Relaxed structures: LaScO3

In LaScO3 at 12 GPa, every La atom was replaced by Al or Y. Each began in the structure of LaScO3, and the atoms and the lattice relaxed at 12 GPa within its symmetry.

AlScO3 (C2/m), at 12 GPa, relaxed in PBE (Quantum ESPRESSO):
{"group": "C2/m", "cell": {"a": 12.638, "b": 2.958, "c": 5.636, "beta": 113.42}, "sites": [["Al", "4i", 0.112, 0.5, 0.9702], ["O", "2a", 0, 0, 0], ["O", "2d", 0, 0.5, 0.5], ["O", "4i", 0.1621, 0, 0.8634], ["O", "4i", 0.1796, 0.5, 0.317], ["Sc", "4i", 0.1264, 0, 0.4869]]}

YScO3 (C2/m), at 12 GPa, relaxed in PBE (Quantum ESPRESSO):
{"group": "C2/m", "cell": {"a": 12.583, "b": 3.501, "c": 6.004, "beta": 117.78}, "sites": [["O", "2a", 0, 0, 0], ["O", "2d", 0, 0.5, 0.5], ["O", "4i", 0.1734, 0.5, 0.9894], ["O", "4i", 0.1797, 0, 0.5297], ["Sc", "4i", 0.1313, 0, 0.7981], ["Y", "4i", 0.1172, 0.5, 0.2904]]}
